Relaxed structures: Ga3AlN4

A uniaxial stress strained Ga3AlN4 along [0001]. Positive strain is tensile. The atoms and the rest of the lattice relaxed, so that the only stress is the imposed one.

Ga3AlN4 (P3m1), -1.6% uniaxial strain along [0001], relaxed in r2SCAN (VASP):
{"group": "P3m1", "cell": {"a": 3.177, "c": 20.254}, "sites": [["Al", "1b", "1/3", "2/3", 0.2482], ["Al", "1c", "2/3", "1/3", 0.8749], ["Ga", "1b", "1/3", "2/3", 0.4985], ["Ga", "1b", "1/3", "2/3", 0.7518], ["Ga", "1b", "1/3", "2/3", 0.9986], ["Ga", "1c", "2/3", "1/3", 0.1251], ["Ga", "1c", "2/3", "1/3", 0.3719], ["Ga", "1c", "2/3", "1/3", 0.625], ["N", "1b", "1/3", "2/3", 0.0945], ["N", "1b", "1/3", "2/3", 0.3408], ["N", "1b", "1/3", "2/3", 0.5945], ["N", "1b", "1/3", "2/3", 0.8481], ["N", "1c", "2/3", "1/3", 0.2214], ["N", "1c", "2/3", "1/3", 0.4679], ["N", "1c", "2/3", "1/3", 0.7211], ["N", "1c", "2/3", "1/3", 0.9676]]}

Ga3AlN4 (P3m1), -0.8% uniaxial strain along [0001], relaxed in r2SCAN (VASP):
{"group": "P3m1", "cell": {"a": 3.172, "c": 20.419}, "sites": [["Al", "1b", "1/3", "2/3", 0.2485], ["Al", "1c", "2/3", "1/3", 0.8751], ["Ga", "1b", "1/3", "2/3", 0.4987], ["Ga", "1b", "1/3", "2/3", 0.752], ["Ga", "1b", "1/3", "2/3", 0.9988], ["Ga", "1c", "2/3", "1/3", 0.1254], ["Ga", "1c", "2/3", "1/3", 0.3722], ["Ga", "1c", "2/3", "1/3", 0.6253], ["N", "1b", "1/3", "2/3", 0.0943], ["N", "1b", "1/3", "2/3", 0.3407], ["N", "1b", "1/3", "2/3", 0.5943], ["N", "1b", "1/3", "2/3", 0.8478], ["N", "1c", "2/3", "1/3", 0.2212], ["N", "1c", "2/3", "1/3", 0.4677], ["N", "1c", "2/3", "1/3", 0.7208], ["N", "1c", "2/3", "1/3", 0.9673]]}

Ga3AlN4 (P3m1), +0.8% uniaxial strain along [0001], relaxed in r2SCAN (VASP):
{"group": "P3m1", "cell": {"a": 3.162, "c": 20.748}, "sites": [["Al", "1b", "1/3", "2/3", 0.2489], ["Al", "1c", "2/3", "1/3", 0.8754], ["Ga", "1b", "1/3", "2/3", 0.4991], ["Ga", "1b", "1/3", "2/3", 0.7523], ["Ga", "1b", "1/3", "2/3", 0.9992], ["Ga", "1c", "2/3", "1/3", 0.1258], ["Ga", "1c", "2/3", "1/3", 0.3727], ["Ga", "1c", "2/3", "1/3", 0.6257], ["N", "1b", "1/3", "2/3", 0.0939], ["N", "1b", "1/3", "2/3", 0.3403], ["N", "1b", "1/3", "2/3", 0.5939], ["N", "1b", "1/3", "2/3", 0.8474], ["N", "1c", "2/3", "1/3", 0.2209], ["N", "1c", "2/3", "1/3", 0.4674], ["N", "1c", "2/3", "1/3", 0.7204], ["N", "1c", "2/3", "1/3", 0.9669]]}

Ga3AlN4 (P3m1), +1.6% uniaxial strain along [0001], relaxed in r2SCAN (VASP):
{"group": "P3m1", "cell": {"a": 3.158, "c": 20.913}, "sites": [["Al", "1b", "1/3", "2/3", 0.2491], ["Al", "1c", "2/3", "1/3", 0.8756], ["Ga", "1b", "1/3", "2/3", 0.4993], ["Ga", "1b", "1/3", "2/3", 0.7524], ["Ga", "1b", "1/3", "2/3", 0.9994], ["Ga", "1c", "2/3", "1/3", 0.126], ["Ga", "1c", "2/3", "1/3", 0.3729], ["Ga", "1c", "2/3", "1/3", 0.6258], ["N", "1b", "1/3", "2/3", 0.0937], ["N", "1b", "1/3", "2/3", 0.3402], ["N", "1b", "1/3", "2/3", 0.5937], ["N", "1b", "1/3", "2/3", 0.8472], ["N", "1c", "2/3", "1/3", 0.2207], ["N", "1c", "2/3", "1/3", 0.4672], ["N", "1c", "2/3", "1/3", 0.7202], ["N", "1c", "2/3", "1/3", 0.9667]]}

Ga3AlN4 (P3m1), +1.6% uniaxial strain along [0001], other dimensions held, relaxed in r2SCAN (VASP):
{"group": "P3m1", "cell": {"a": 3.167, "c": 20.913}, "sites": [["Al", "1b", "1/3", "2/3", 0.249], ["Al", "1c", "2/3", "1/3", 0.8755], ["Ga", "1b", "1/3", "2/3", 0.4992], ["Ga", "1b", "1/3", "2/3", 0.7524], ["Ga", "1b", "1/3", "2/3", 0.9993], ["Ga", "1c", "2/3", "1/3", 0.1259], ["Ga", "1c", "2/3", "1/3", 0.3728], ["Ga", "1c", "2/3", "1/3", 0.6257], ["N", "1b", "1/3", "2/3", 0.0938], ["N", "1b", "1/3", "2/3", 0.3403], ["N", "1b", "1/3", "2/3", 0.5938], ["N", "1b", "1/3", "2/3", 0.8473], ["N", "1c", "2/3", "1/3", 0.2208], ["N", "1c", "2/3", "1/3", 0.4673], ["N", "1c", "2/3", "1/3", 0.7202], ["N", "1c", "2/3", "1/3", 0.9667]]}
